Relaxed structures: Ag2O

A uniaxial stress strained Ag2O along [11-20]. Positive strain is tensile. The atoms and the rest of the lattice relaxed, so that the only stress is the imposed one.

Ag2O (P-3m1), -2% uniaxial strain along [11-20], relaxed in PBE (Quantum ESPRESSO):
{"group": "C2/m", "cell": {"a": 5.577, "b": 3.135, "c": 5.028, "beta": 90.69}, "sites": [["Ag", "4i", 0.1665, 0.5, 0.7111], ["O", "2a", 0, 0, 0]]}

Ag2O (P-3m1), -1% uniaxial strain along [11-20], relaxed in PBE (Quantum ESPRESSO):
{"group": "C2/m", "cell": {"a": 5.559, "b": 3.167, "c": 5.008, "beta": 90.34}, "sites": [["Ag", "4i", 0.1666, 0.5, 0.7112], ["O", "2a", 0, 0, 0]]}

Ag2O (P-3m1), +1% uniaxial strain along [11-20], relaxed in PBE (Quantum ESPRESSO):
{"group": "C2/m", "cell": {"a": 5.522, "b": 3.231, "c": 4.968, "beta": 90.36}, "sites": [["Ag", "4i", 0.1667, 0.5, 0.2885], ["O", "2a", 0, 0, 0]]}

Ag2O (P-3m1), +2% uniaxial strain along [11-20], relaxed in PBE (Quantum ESPRESSO):
{"group": "C2/m", "cell": {"a": 5.505, "b": 3.263, "c": 4.948, "beta": 90.72}, "sites": [["Ag", "4i", 0.1668, 0.5, 0.2883], ["O", "2a", 0, 0, 0]]}

Ag2O (P-3m1), +2% uniaxial strain along [11-20], other dimensions held, relaxed in PBE (Quantum ESPRESSO):
{"group": "C2/m", "cell": {"a": 5.54, "b": 3.263, "c": 4.988, "beta": 90.0}, "sites": [["Ag", "4i", 0.1671, 0.5, 0.2878], ["O", "2a", 0, 0, 0]]}
